Relaxed structures: InP

Hydrostatic pressure was applied to InP. The atoms and the lattice relaxed at each pressure.

InP (F-43m), relaxed in PBEsol+D3(BJ) (SIESTA):
{"group": "F-43m", "cell": {"a": 5.862}, "sites": [["In", "4a", 0, 0, 0], ["P", "4c", 0.25, 0.25, 0.25]]}

InP (F-43m), at 2 GPa, relaxed in PBEsol (Quantum ESPRESSO):
{"group": "F-43m", "cell": {"a": 5.827}, "sites": [["In", "4a", 0, 0, 0], ["P", "4c", 0.25, 0.25, 0.25]]}

InP (F-43m), at 2 GPa, relaxed in WC (GPAW):
{"group": "F-43m", "cell": {"a": 5.816}, "sites": [["In", "4a", 0, 0, 0], ["P", "4c", 0.25, 0.25, 0.25]]}

InP (F-43m), at 2 GPa, relaxed in r2SCAN (GPAW):
{"group": "F-43m", "cell": {"a": 5.85}, "sites": [["In", "4a", 0, 0, 0], ["P", "4c", 0.25, 0.25, 0.25]]}

InP (F-43m), at 2 GPa, relaxed in PBEsol+D3(BJ) (SIESTA):
{"group": "F-43m", "cell": {"a": 5.809}, "sites": [["In", "4a", 0, 0, 0], ["P", "4c", 0.25, 0.25, 0.25]]}

InP (F-43m), at 4 GPa, relaxed in PBEsol (Quantum ESPRESSO):
{"group": "F-43m", "cell": {"a": 5.778}, "sites": [["In", "4a", 0, 0, 0], ["P", "4c", 0.25, 0.25, 0.25]]}

InP (F-43m), at 4 GPa, relaxed in WC (GPAW):
{"group": "F-43m", "cell": {"a": 5.769}, "sites": [["In", "4a", 0, 0, 0], ["P", "4c", 0.25, 0.25, 0.25]]}

InP (F-43m), at 4 GPa, relaxed in r2SCAN (GPAW):
{"group": "F-43m", "cell": {"a": 5.802}, "sites": [["In", "4a", 0, 0, 0], ["P", "4c", 0.25, 0.25, 0.25]]}

InP (F-43m), at 4 GPa, relaxed in PBEsol+D3(BJ) (SIESTA):
{"group": "F-43m", "cell": {"a": 5.762}, "sites": [["In", "4a", 0, 0, 0], ["P", "4c", 0.25, 0.25, 0.25]]}

InP (F-43m), at 6 GPa, relaxed in WC (GPAW):
{"group": "F-43m", "cell": {"a": 5.727}, "sites": [["In", "4a", 0, 0, 0], ["P", "4c", 0.25, 0.25, 0.25]]}

InP (F-43m), at 6 GPa, relaxed in r2SCAN (GPAW):
{"group": "F-43m", "cell": {"a": 5.76}, "sites": [["In", "4a", 0, 0, 0], ["P", "4c", 0.25, 0.25, 0.25]]}

InP (F-43m), at 6 GPa, relaxed in PBEsol+D3(BJ) (SIESTA):
{"group": "F-43m", "cell": {"a": 5.72}, "sites": [["In", "4a", 0, 0, 0], ["P", "4c", 0.25, 0.25, 0.25]]}
